Relaxed structures: Ti4GeSi7

The amount of Ga in Ti4GeSi7 was varied, by putting it in place of one Si atom (site 1 of 5) in cells of 36 and 12 atoms. In each cell the atoms and the lattice relaxed.

Ti4GeSi7 (C2), relaxed in PBE (Quantum ESPRESSO):
{"group": "C2", "cell": {"a": 4.84, "b": 8.299, "c": 8.604, "beta": 90.03}, "sites": [["Ge", "2b", 0, 0.1644, 0.5], ["Si", "2a", 0, 0.3363, 0], ["Si", "2a", 0, 0.6643, 0], ["Si", "2b", 0, 0.8376, 0.5], ["Si", "4c", 0.2432, 0.5852, 0.7539], ["Si", "4c", 0.2497, 0.4128, 0.2494], ["Ti", "2a", 0, 0.9994, 0], ["Ti", "2b", 0, 0.5006, 0.5], ["Ti", "4c", 0.2485, 0.7507, 0.2481]]}

Ti4GeSi7 (C2), relaxed in LDA (CP2K):
{"group": "C2", "cell": {"a": 4.762, "b": 8.17, "c": 8.466, "beta": 90.04}, "sites": [["Ge", "2b", 0, 0.1657, 0.5], ["Si", "2a", 0, 0.3351, 0], ["Si", "2a", 0, 0.6655, 0], ["Si", "2b", 0, 0.8367, 0.5], ["Si", "4c", 0.2437, 0.584, 0.7536], ["Si", "4c", 0.2498, 0.9139, 0.7505], ["Ti", "2a", 0, 0.9996, 0], ["Ti", "2b", 0, 0.5006, 0.5], ["Ti", "4c", 0.249, 0.7505, 0.2486]]}

Ga substituting for Si (site 1 of 5) in Ti4GeSi7 (C2), 4.76% Ga, relaxed in PBE (Quantum ESPRESSO):
36
Lattice="0.0001 8.3276 0.0008 7.2789 4.1639 -0.0034 -2.4218 -4.1647 -8.6192" pbc="T T T"
Ti -2.421 -4.161 -8.617
Si -2.421 -1.358 -8.617
Ti 0.007 -0.01 -8.613
Si 2.424 1.391 -8.614
Si 0.02 5.516 -8.609
Si -1.215 -0.728 -6.467
Si 1.254 0.701 -6.502
Ti -1.247 2.07 -6.486
Ti 3.666 2.07 -6.478
Ga 1.219 3.461 -6.468
Si -1.159 4.867 -6.487
Si 3.658 4.864 -6.512
Ti 1.209 6.304 -6.481
Si 3.645 7.598 -6.473
Si -0.003 -1.347 -4.306
Ti 2.426 -0.002 -4.318
Ge 0.012 1.39 -4.322
Si 2.446 2.801 -4.284
Ti -0.016 4.178 -4.262
Ti 4.855 4.176 -4.313
Ge 2.413 5.518 -4.322
Si 4.853 6.978 -4.314
Ge 4.857 9.694 -4.308
Ti 3.646 6.246 -2.15
Si 1.213 7.6 -2.153
Si 6.067 7.586 -2.153
Ti 1.22 2.082 -2.13
Si 3.644 3.438 -2.148
Si 1.187 4.868 -2.111
Si 6.034 4.874 -2.123
Si 3.6 9.032 -2.131
Ti 6.073 10.406 -2.141
Si 4.857 2.802 -0.006
Si 2.41 6.954 -0.025
Ti 4.87 8.332 -0.048
Si 7.274 9.694 -0.007

Ga substituting for Si (site 1 of 5) in Ti4GeSi7 (C2), 4.76% Ga, relaxed in LDA (CP2K):
36
Lattice="0 8.1931 0.0007 7.1597 4.0965 -0.004 -2.3814 -4.0972 -8.4781" pbc="T T T"
Ti -2.381 -4.094 -8.476
Si -2.38 -1.349 -8.476
Ti 0.008 -0.009 -8.472
Si 2.385 1.378 -8.473
Si 0.019 5.438 -8.47
Si -1.192 -0.705 -6.36
Si 1.231 0.685 -6.392
Ti -1.219 2.04 -6.375
Ti 3.603 2.04 -6.369
Ga 1.202 3.412 -6.363
Si -1.139 4.775 -6.381
Si 3.595 4.775 -6.399
Ti 1.191 6.193 -6.371
Si 3.587 7.486 -6.368
Ge 0.012 1.378 -4.251
Ge 2.376 5.441 -4.25
Si -0.001 -1.334 -4.236
Ti 2.386 -0.001 -4.247
Si 2.402 2.75 -4.218
Ti -0.014 4.109 -4.198
Ti 4.776 4.108 -4.243
Si 4.774 6.857 -4.244
Ge 4.779 9.549 -4.24
Ti 1.199 2.047 -2.101
Si 3.582 3.392 -2.114
Si 1.168 4.778 -2.08
Si 5.937 4.784 -2.092
Ti 3.585 6.144 -2.118
Si 1.191 7.487 -2.118
Si 5.966 7.475 -2.119
Si 3.545 8.875 -2.1
Ti 5.972 10.236 -2.111
Si 4.777 2.745 -0.006
Si 2.374 6.833 -0.022
Ti 4.788 8.196 -0.042
Si 7.155 9.548 -0.005

Ga substituting for Si (site 1 of 5) in Ti4GeSi7 (C2), 14.3% Ga, relaxed in PBE (Quantum ESPRESSO):
12
Lattice="2.4351 -4.1811 -0.0031 2.4351 4.1811 -0.0007 -0.0068 0.0024 8.6727" pbc="T T T"
Si 2.437 1.385 0.015
Ti 1.206 -2.067 2.149
Si 1.252 0.681 2.131
Ga 3.653 -0.703 2.163
Ge 2.431 -2.792 4.311
Ti 2.412 0.021 4.376
Si 2.442 2.82 4.365
Si 1.212 -0.735 6.508
Si 3.613 0.699 6.538
Ti 1.218 2.077 6.519
Si 2.417 -1.378 8.644
Ti 0.014 0.008 8.636

Ga substituting for Si (site 1 of 5) in Ti4GeSi7 (C2), 14.3% Ga, relaxed in LDA (CP2K):
12
Lattice="2.3928 -4.1105 -0.0024 2.3936 4.1109 -0.0005 -0.0051 0.002 8.5269" pbc="T T T"
Si 2.393 1.372 0.015
Ti 1.188 -2.036 2.118
Ga 3.592 -0.684 2.127
Si 1.229 0.662 2.099
Ge 2.392 -2.735 4.24
Ti 2.374 0.019 4.297
Si 2.398 2.767 4.287
Si 1.19 -0.713 6.398
Si 3.554 0.678 6.425
Ti 1.197 2.041 6.406
Si 2.38 -1.363 8.503
Ti 0.012 0.008 8.496
